Monoclinic BaScTe3 from first principles

The starting structure is a calculated one from the Alexandria database (agm003717165).

Structure relaxed by PBEsol in our DFT code. Also run on that structure: the hybrid HSE06 (VASP) and the hybrid HISS+SOC (our DFT code). Relaxed separately: the machine-learned potential PET-OMAD-S+D3(BJ).

Computing times, on virtual CPUs of a shared AMD EPYC server
Method | k-points | One run
PBEsol (our DFT code) | 5×5×4 | 1.8 min on 1 CPU
TASK (VASP) | 5×5×4 | not given
r2SCAN (GPAW) | 5×5×4 | not given
HISS+SOC (our DFT code) | 3×3×2 | 4.3 min on 6 CPUs
HSE06 (VASP) | 3×3×2 | not given
PET-OMAD-S+D3(BJ) | n/a | under 1 s on 1 CPU
One run is the wall time to compute the 10-atom cell from scratch, at fixed geometry with those k-points, plus any analysis of its bands, orbitals and charges, which differs between methods. Semilocal runs correct the energies, forces and stresses of HISS+SOC (our DFT code) and HSE06 (VASP) for a coarse k-mesh, and a single run's time leaves them out.

HISS is a doubly range-separated hybrid on PBE, with exact exchange only at middle range. The HSE06 k-mesh is coarse, which can put its gap about 0.05 eV off.

Property | PBEsol | HSE06 | HISS+SOC | PET-OMAD-S+D3(BJ)
Band gap (eV) | 0.94 | 1.50 | 1.62 | n/a
Formation energy (eV/atom) | −1.240 | n/a | n/a | −1.204
Volume per atom (Å³) | 35.18 | n/a | n/a | 33.43
Bulk modulus (GPa) | 28 | n/a | n/a | 34
Harmonic-mean electron mass (m_e) | 0.514 | 0.520 | 0.517 | n/a
Harmonic-mean hole mass (m_e) | 0.96 | 0.93 | 0.94 | n/a
Shear modulus (GPa) | 13 | n/a | n/a | 16
Debye temperature from elasticity (K) | 158 | n/a | n/a | 173

In PBEsol the gap is indirect; the valence edge is mainly Te p; the conduction edge is mainly Sc d and Te p. r2SCAN in the program GPAW disagrees on the volume per atom, giving 38.33 Å³.

At 0 K, PBEsol finds no imaginary vibration at the zone centre.

data_BaScTe3
_symmetry_space_group_name_H-M 'C2/m'
_symmetry_Int_Tables_number 12
_cell_length_a 14.529
_cell_length_b 6.002
_cell_length_c 8.379
_cell_angle_alpha 90
_cell_angle_beta 105.67
_cell_angle_gamma 90
loop_
_atom_site_label
_atom_site_fract_x
_atom_site_fract_y
_atom_site_fract_z
Sc1 0.344 0 0.0921
Te1 0.8535 0 0.0682
Te2 0.3534 0 0.4264
Te3 0.5511 0 0.1709
Ba1 0.1136 0 0.3429

Ba has 7 Te at 3.35 to 3.86 Å; Sc has 6 Te at 2.77 to 3.01 Å.